Computed properties of K2SeO4 (I4/mmm)

K2SeO4 was modelled from Rb2TeO4 (I4/mmm) by replacing Rb by K, then replacing Te by Se.

Method
Our DFT code relaxed the cell in HSE06, with our DFT code's soft PAW datasets, plane waves to 420 eV, Gaussian smearing of 0.1 eV. That geometry also served for RPA@r2SCAN (VASP). A copy was also relaxed with r2SCAN (our DFT code).

Computing times, on virtual CPUs of a shared Intel Xeon server
Method | k-points | One run
HSE06 (our DFT code) | 9×9×9 | 2.4 min on 8 CPUs
HSE06 (VASP) | 4×4×4 | not given
r2SCAN (our DFT code) | 9×9×9 | 72 s on 1 CPU
MS2 (VASP) | 9×9×9 | not given
TM (VASP) | 9×9×9 | not given
HISS (our DFT code) | 5×5×5 | 1.9 min on 1 CPU
RPA@r2SCAN (VASP) | n/a | not given
One run is the wall time to compute the 7-atom cell from scratch, at fixed geometry with those k-points, plus any analysis of its bands, orbitals and charges, which differs between methods. Semilocal runs correct the energies, forces and stresses of HSE06 (VASP) for a coarse k-mesh, and a single run's time leaves them out. The RPA's time for a cell covers about twenty starts of its program, on the primitive cell and several k-meshes, which count as one run.

A machine-learned potential finds that this structure, once disturbed, distorts and gains at least 392 meV per atom. The RPA's numerical error is about 5 meV per atom in a crystal with a clear gap and 15 in one without, or at times three times that, so it doesn't resolve smaller differences.

Structure
The crystal is tetragonal (I4/mmm). Its primitive cell in POSCAR format:
K2SeO4
1.0
-3.8113 0 0
0 3.8113 0
1.9056 -1.9056 -6.5183
O K Se
4 2 1
Direct
0 0.5 0
0.5 0 0
0.87 0.87 0.74
0.13 0.13 0.26
0.6514 0.6514 0.3027
0.3486 0.3486 0.6973
0 0 0

Stability
At 0 K, PBEsol in our DFT code finds it unstable, with imaginary vibration at the zone centre (down to 353i cm⁻¹).

Properties
Property | Method and value
Band gap (eV) | HSE06 gives 1.68, r2SCAN gives 0.45
Formation energy (eV/atom) | HSE06 gives −0.936, r2SCAN gives −1.091, RPA@r2SCAN gives −1.128
Volume per atom (Å³) | HSE06 gives 13.53, r2SCAN gives 13.55

In HSE06 the gap is indirect; the valence edge is mainly O p; the conduction edge is mainly O p and Se s. The machine-learned potential MACE-MPA-0 disagrees on the volume per atom, giving 16.06 Å³. The hybrid HISS in our DFT code disagrees on the band gap, giving 2.52 eV.